Magnetic moments of ScCoSn (Pnma)

The starting structure is Materials Project mp-1102101.

VASP relaxed the atoms and the lattice in PBE, with PBE PAW potentials (Sc_sv, Co, Sn_d), a 520 eV cutoff, Gaussian smearing of 0.1 eV and 4×6×4 k-points along the computed cell's own vectors. The spins are collinear and spin–orbit coupling is left out, so no moment has an orbital part. An atom's moment is the part within a sphere round it, so the atoms' moments needn't add up to the cell's.

Computing times, on virtual CPUs of a shared server
Method | k-points | Work | Runs | Total CPU time
PBE (VASP) | 4×6×4 | 1 cell of 12 atoms, relaxed | 6 | 7.7 h
A total includes any relaxation, mostly from another method's geometry, and further runs for band edges, spin states, other properties or references, whose cells and meshes can differ.

The PBE formation energy is against the pure elements, each relaxed by the same method, and has no fitted corrections. In a test on known compounds, such values lay typically 0.05 eV per atom from measured enthalpies, and over 0.18 in one case of ten. It doesn't show whether the crystal is stable against other compounds.

The crystal is orthorhombic, Pnma (No. 62), with a = 6.847 Å, b = 4.437 Å, c = 7.237 Å. These and the sites are of the conventional cell, and the computed one has 12 atoms.

Element | Site | Position | Spin moment in PBE (μB)
Sc | 4c | 0.0160, 3/4, 0.2166 | 0.00
Co | 4c | 0.1501, 1/4, 0.4478 | 0.00
Sn | 4c | 0.2779, 1/4, 0.1093 | 0.00

Property | Method and value
Net spin moment of the 12-atom cell | PBE gives 0.00 μB
Formation energy | PBE gives −0.474 eV/atom
Volume | PBE gives 18.32 Å³ per atom

In PBE the state given has no atom with a moment of 0.1 μB or more, and no gap or one of under 0.1 eV. Its spins started with sizes of 2.5 μB on Co. The crystal was first relaxed from a start with parallel spins, and two other patterns of signs were then tried at that geometry. Both ended with much the same moments as the first. An order that wasn't tried may lie lower. The relaxation kept the symmetry of the atoms and their starting spins. Any distortions of under 0.02 Å were then averaged out.